Crystal record: BaHf3O6 (R32)

BaHf3O6 was built from BaTi3O6 (R32; itself made from LaAlO3 by substitution) by replacing Ti by Hf.

How was it computed?
The geometry is from PBEsol (Quantum ESPRESSO, 45 Ry cutoff) under symmetry constraints. Values from the machine-learned potential SevenNet-l3i5 follow a separate relaxation.

Computing times, on virtual CPUs of a shared server
Method | k-points | One run
PBEsol (Quantum ESPRESSO) | 7×7×7 | 2.1 min on 6 CPUs
SevenNet-l3i5 | n/a | under 1 s on 1 CPU
One run is the wall time to compute the 10-atom cell from scratch, at fixed geometry with those k-points, plus any analysis of its bands, orbitals and charges, which differs between methods.

A machine-learned potential finds that this structure, once disturbed, distorts and gains at least 116 meV per atom.

Where are the atoms?
The crystal is trigonal (R32). Its primitive cell in POSCAR format:
BaHf3O6
1.0
2.9719 1.7158 4.3489
-2.9719 1.7158 4.3489
0 -3.4316 4.3489
O Hf Ba
6 3 1
Direct
0.6476 0 0.3524
0 0.3524 0.6476
0.3524 0.6476 0
0.9211 0.5 0.0789
0.0789 0.9211 0.5
0.5 0.0789 0.9211
0.7607 0.7607 0.7607
0.2393 0.2393 0.2393
0 0 0
0.5 0.5 0.5

What is known of its stability?
At 0 K, SevenNet-l3i5 finds it unstable, with imaginary vibration at the zone centre (down to 171i cm⁻¹).

What does the calculation predict?
Method | Formation energy (eV/atom) | Volume per atom (Å³)
PBEsol | −3.000 | 13.31
SevenNet-l3i5 | −2.938 | 13.90

It has no band gap in PBEsol.